Crystal record: Pb6Zn2TeSSe6 (I4mm)

Pb6Zn2TeSSe6 was derived from Pb3CdSSe3 (P4mm; itself made from Pb4SSe3 by substitution) by replacing 50% of the S by Te in an ordered pattern, then replacing Cd by Zn.

Structure relaxed by r2SCAN in the program VASP. Also run on that structure: the hybrid HSE06 (VASP). Relaxed separately: PBEsol (GPAW).

Computing times, on virtual CPUs of a shared Intel Xeon server
Method | k-points | One run
r2SCAN (VASP) | 5×5×5 | not given
PBEsol (GPAW) | 5×5×5 | 10 min on 8 CPUs
HSE06 (VASP) | 3×3×3 | not given
One run is the wall time to compute the 16-atom cell from scratch, at fixed geometry with those k-points, plus any analysis of its bands, orbitals and charges, which differs between methods.

A machine-learned potential finds that this structure, once disturbed, distorts and gains at least 72 meV per atom. Spin-orbit coupling is left out of the properties listed below, though the crystal holds Pb and Te. The formation energy's elemental references include the S8 molecule. The density of states is a broadened average over interpolated bands, and can be 20% or more from the value at the Fermi level itself.

data_Pb6Zn2TeSSe6
_symmetry_space_group_name_H-M 'I4mm'
_symmetry_Int_Tables_number 107
_cell_length_a 6.114
_cell_length_b 6.114
_cell_length_c 23.736
_cell_angle_alpha 90
_cell_angle_beta 90
_cell_angle_gamma 90
loop_
_atom_site_label
_atom_site_fract_x
_atom_site_fract_y
_atom_site_fract_z
Te1 0 0 0.2648
S1 0 0 0.7674
Se1 0 0.5 0.1254
Se2 0 0 0.9785
Se3 0 0 0.4872
Se4 0 0.5 0.3749
Zn1 0 0 0.3814
Zn2 0 0 0.8695
Pb1 0 0 0.1198
Pb2 0 0 0.6319
Pb3 0 0.5 0.4931
Pb4 0 0.5 0.2564

Property | r2SCAN | HSE06 | PBEsol
Band gap (eV) | 0.22 | 0.49 | 0.00
Formation energy (eV/atom) | −0.525 | n/a | −0.390
Volume per atom (Å³) | 27.73 | n/a | 26.54
Density of states within 0.4 eV of E_F (states/eV per atom) | n/a | n/a | 0.10

At 0 K, the machine-learned potential SevenNet-0 finds it unstable, with imaginary vibration at the zone centre (down to 113i cm⁻¹).